Crystal record: Mo4Pt3Cu (Cmm2)

Mo4Pt3Cu was modelled from Mo4Pt3Ag (Cmm2; itself made from MoPt by substitution) by replacing Ag by Cu.

How was it computed?
Structure relaxed by r2SCAN in our DFT code. Relaxed separately: PBEsol (our DFT code).

Computing times, on virtual CPUs of a shared AMD EPYC server
Method | k-points | One run
r2SCAN (our DFT code) | 8×8×8 | 2.3 min on 1 CPU
PBEsol (our DFT code) | 8×8×8 | 79 s on 1 CPU
OFR2 (VASP) | 8×8×8 | not given
r2SCAN+rVV10 (VASP) | 8×8×8 | not given
HSE06 (our DFT code) | 7×7×7 | 1.8 min on 8 CPUs
One run is the wall time to compute the 8-atom cell from scratch, at fixed geometry with those k-points, plus any analysis of its bands, orbitals and charges, which differs between methods.

The resistivity is only the part that phonons cause in a perfect, ordered crystal, by the Boltzmann equation with harmonic phonons and no thermal expansion. In tests, half of 74 compounds measured 1.1 to 2 times r2SCAN's value, or 1.2 to 2.1 times PBEsol's, in part from their defects. A quarter measured more, carbides often several times as much, and a few about a third less than was computed. Spin-orbit coupling is left out, and can matter with Pt: in tests with Ta, W, Re, Ir and Pt, leaving it out put the resistivity 4 to 36% low. The mean over directions is the inverse of the mean conductivity, and is near a polycrystal's value.

Where are the atoms?
The crystal is orthorhombic (Cmm2). Its primitive cell in POSCAR format:
Mo4Pt3Cu
1.0
2.7036 -4.4546 0
2.7036 4.4546 0
0 0 4.911
Mo Cu Pt
4 1 3
Direct
0.7456 0.7456 0.8413
0.5 0 0.1616
0.2544 0.2544 0.8413
0 0.5 0.1616
0.5 0.5 0.3397
0 0 0.3403
0.7497 0.2503 0.6571
0.2503 0.7497 0.6571

What is known of its stability?
At 0 K, r2SCAN finds no imaginary vibration in a supercell of 64 atoms.

What does the calculation predict?
Property | Method and value
Formation energy (eV/atom) | r2SCAN gives −0.209, PBEsol gives −0.221
Volume per atom (Å³) | r2SCAN gives 14.79, PBEsol gives 14.54
Resistivity from phonons at 300 K (mean over directions), in μΩ cm | r2SCAN gives 31.5, PBEsol gives 29.5
Bulk modulus (GPa) | PBEsol gives 286

It has no band gap in r2SCAN, and the states at the Fermi level are mainly Mo d. It has none in HSE06 either.